Trigonal KLi2AsBr6 from first principles

The starting structure is a calculated one from the Alexandria database (agm004955584).

Our DFT code relaxed the cell in r2SCAN, with our DFT code's soft PAW datasets, plane waves to 500 eV, Gaussian smearing of 0.02 eV. That geometry also served for the hybrid HSE06 (our DFT code). A copy was also relaxed with PBEsol (our DFT code) and r2SCAN+SOC (our DFT code).

Computing times, on virtual CPUs of a shared AMD EPYC server
Method | k-points | One run
r2SCAN (our DFT code) | 5×5×5 | 60 s on 1 CPU
PBEsol (our DFT code) | 5×5×5 | 38 s on 1 CPU
r2SCAN+SOC (our DFT code) | 5×5×5 | 46 s on 2 CPUs
r2SCAN0 (VASP) | 3×3×3 | not given
HSE06 (our DFT code) | 3×3×3 | 48 s on 1 CPU
One run is the wall time to compute the 10-atom cell from scratch, at fixed geometry with those k-points, plus any analysis of its bands, orbitals and charges, which differs between methods.

The formation energy's elemental references include the Br2 molecule.

{"space_group": "R-3 (No. 148, hexagonal axes)", "abc_angstrom": [6.762, 6.762, 23.465], "angles": [90, 90, 120], "sites": [["Li", "6c", 0, 0, 0.1698], ["K", "3a", 0, 0, 0], ["As", "3b", 0, 0, 0.5], ["Br", "18f", 0.0101, 0.3416, 0.2311]]}

K has 6 Br at 3.32 Å; Li has 6 Br at 2.69 to 2.79 Å; As has 6 Br at 2.66 Å.

At 0 K, r2SCAN finds no imaginary vibration at the zone centre.

Property | r2SCAN | HSE06 | PBEsol | r2SCAN+SOC
Band gap (eV) | 3.43 | 3.95 | 3.11 | 3.35
Formation energy (eV/atom) | −1.383 | n/a | −1.286 | −1.381
Volume per atom (Å³) | 30.97 | n/a | 30.10 | 30.98
Mean static permittivity | 11.7 | n/a | 10.4 | n/a
Bulk modulus (GPa) | n/a | n/a | 13 | n/a
Harmonic-mean electron mass (m_e) | 1.030 | n/a | 0.779 | 1.322
Harmonic-mean hole mass (m_e) | 2.58 | n/a | 2.20 | 2.70
Long-wavelength refractive index | 1.84 | n/a | 1.92 | n/a

In r2SCAN the gap is indirect; the valence edge is mainly Br p; the conduction edge is mainly As p and Br p.